Relaxed structures: PtN2

In PtN2, one N atom in 16 was replaced by Ni, Zn or Ga. All runs used one cell of 24 atoms, in which the atoms and the lattice relaxed.

Ni substituting for N in PtN2 (Pa-3), 1 in 16, spin-polarized, relaxed in r2SCAN (VASP):
{"group": "R3", "cell": {"a": 6.939, "c": 16.912}, "sites": [["N", "3a", 0, 0, 0.2157], ["N", "3a", 0, 0, 0.2976], ["N", "3a", 0, 0, 0.6802], ["N", "9b", 0.0538, 0.6115, 0.236], ["N", "9b", 0.0547, 0.7795, 0.071], ["N", "9b", 0.1112, 0.3876, 0.099], ["N", "9b", 0.1117, 0.3899, 0.5985], ["Ni", "3a", 0, 0, 0.7806], ["Pt", "3a", 0, 0, 0.0016], ["Pt", "3a", 0, 0, 0.5004], ["Pt", "9b", 0.0014, 0.501, 0.9996], ["Pt", "9b", 0.1698, 0.3424, 0.8372]]}

Ni substituting for N in PtN2 (Pa-3), 1 in 16, spin-polarized, relaxed in PBEsol (Quantum ESPRESSO):
{"group": "R3", "cell": {"a": 6.896, "c": 16.771}, "sites": [["N", "3a", 0, 0, 0.3228], ["N", "3a", 0, 0, 0.7016], ["N", "3a", 0, 0, 0.7845], ["N", "9b", 0.0541, 0.2758, 0.0679], ["N", "9b", 0.0547, 0.4445, 0.2338], ["N", "9b", 0.1084, 0.7215, 0.0973], ["N", "9b", 0.1126, 0.7208, 0.5955], ["Ni", "3a", 0, 0, 0.2223], ["Pt", "3a", 0, 0, 0.4992], ["Pt", "3a", 0, 0, 0.9983], ["Pt", "9b", 0.0089, 0.5031, 0.496], ["Pt", "9b", 0.1674, 0.8321, 0.3332]]}

Ni substituting for N in PtN2 (Pa-3), 1 in 16, spin-polarized, relaxed in HSE06 (VASP):
{"group": "R3", "cell": {"a": 6.876, "c": 16.785}, "sites": [["N", "3a", 0, 0, 0.2149], ["N", "3a", 0, 0, 0.2977], ["N", "3a", 0, 0, 0.6789], ["N", "9b", 0.0539, 0.7788, 0.071], ["N", "9b", 0.0542, 0.7752, 0.5695], ["N", "9b", 0.1106, 0.3883, 0.0992], ["N", "9b", 0.1111, 0.39, 0.5988], ["Ni", "3a", 0, 0, 0.7796], ["Pt", "3a", 0, 0, 0.0018], ["Pt", "3a", 0, 0, 0.5006], ["Pt", "9b", 0.002, 0.5016, 0.9994], ["Pt", "9b", 0.1697, 0.3424, 0.8375]]}

Zn substituting for N in PtN2 (Pa-3), 1 in 16, relaxed in r2SCAN (VASP):
{"group": "R3", "cell": {"a": 6.986, "c": 16.991}, "sites": [["N", "3a", 0, 0, 0.3174], ["N", "3a", 0, 0, 0.7026], ["N", "3a", 0, 0, 0.7799], ["N", "9b", 0.0523, 0.4442, 0.2352], ["N", "9b", 0.0548, 0.4448, 0.7356], ["N", "9b", 0.1099, 0.7218, 0.098], ["N", "9b", 0.1136, 0.7211, 0.5961], ["Pt", "3a", 0, 0, 0.5008], ["Pt", "3a", 0, 0, 0.9991], ["Pt", "9b", 0.0021, 0.5012, 0.0017], ["Pt", "9b", 0.016, 0.5056, 0.4959], ["Zn", "3a", 0, 0, 0.2125]]}

Zn substituting for N in PtN2 (Pa-3), 1 in 16, relaxed in PBEsol (Quantum ESPRESSO):
{"group": "R3", "cell": {"a": 6.935, "c": 16.855}, "sites": [["N", "3a", 0, 0, 0.2187], ["N", "3a", 0, 0, 0.298], ["N", "3a", 0, 0, 0.6803], ["N", "9b", 0.0538, 0.7798, 0.0706], ["N", "9b", 0.0545, 0.7761, 0.5688], ["N", "9b", 0.1109, 0.3865, 0.0985], ["N", "9b", 0.1112, 0.389, 0.5981], ["Pt", "3a", 0, 0, 0.0011], ["Pt", "3a", 0, 0, 0.4995], ["Pt", "9b", 0.1669, 0.8327, 0.3319], ["Pt", "9b", 0.1722, 0.349, 0.8378], ["Zn", "3a", 0, 0, 0.7855]]}

Ga substituting for N in PtN2 (Pa-3), 1 in 16, relaxed in r2SCAN (VASP):
{"group": "R3", "cell": {"a": 7.003, "c": 16.964}, "sites": [["Ga", "3a", 0, 0, 0.2105], ["N", "3a", 0, 0, 0.316], ["N", "3a", 0, 0, 0.7017], ["N", "3a", 0, 0, 0.7791], ["N", "9b", 0.0524, 0.4445, 0.2355], ["N", "9b", 0.0545, 0.4446, 0.7358], ["N", "9b", 0.1101, 0.722, 0.0981], ["N", "9b", 0.1136, 0.7217, 0.5966], ["Pt", "3a", 0, 0, 0.5008], ["Pt", "3a", 0, 0, 0.9995], ["Pt", "9b", 0.0013, 0.5009, 0.0017], ["Pt", "9b", 0.0164, 0.5061, 0.4965]]}

Ga substituting for N in PtN2 (Pa-3), 1 in 16, relaxed in PBEsol (Quantum ESPRESSO):
{"group": "R3", "cell": {"a": 6.957, "c": 16.821}, "sites": [["Ga", "3a", 0, 0, 0.7892], ["N", "3a", 0, 0, 0.2202], ["N", "3a", 0, 0, 0.2992], ["N", "3a", 0, 0, 0.683], ["N", "9b", 0.0543, 0.7799, 0.0699], ["N", "9b", 0.0546, 0.7765, 0.5684], ["N", "9b", 0.1109, 0.3883, 0.5977], ["N", "9b", 0.1109, 0.3862, 0.098], ["Pt", "3a", 0, 0, 0.0004], ["Pt", "3a", 0, 0, 0.4992], ["Pt", "9b", 0.1669, 0.8326, 0.3318], ["Pt", "9b", 0.1734, 0.3509, 0.8371]]}

Ga substituting for N in PtN2 (Pa-3), 1 in 16, relaxed in HSE06 (VASP):
{"group": "R3", "cell": {"a": 6.95, "c": 16.796}, "sites": [["Ga", "3a", 0, 0, 0.2117], ["N", "3a", 0, 0, 0.3171], ["N", "3a", 0, 0, 0.7022], ["N", "3a", 0, 0, 0.7798], ["N", "9b", 0.0534, 0.4441, 0.2352], ["N", "9b", 0.0551, 0.4442, 0.7353], ["N", "9b", 0.1096, 0.7206, 0.0981], ["N", "9b", 0.1133, 0.7207, 0.5966], ["Pt", "3a", 0, 0, 0.5005], ["Pt", "3a", 0, 0, 0.9992], ["Pt", "9b", 0.0012, 0.5009, 0.0017], ["Pt", "9b", 0.0163, 0.5061, 0.4963]]}
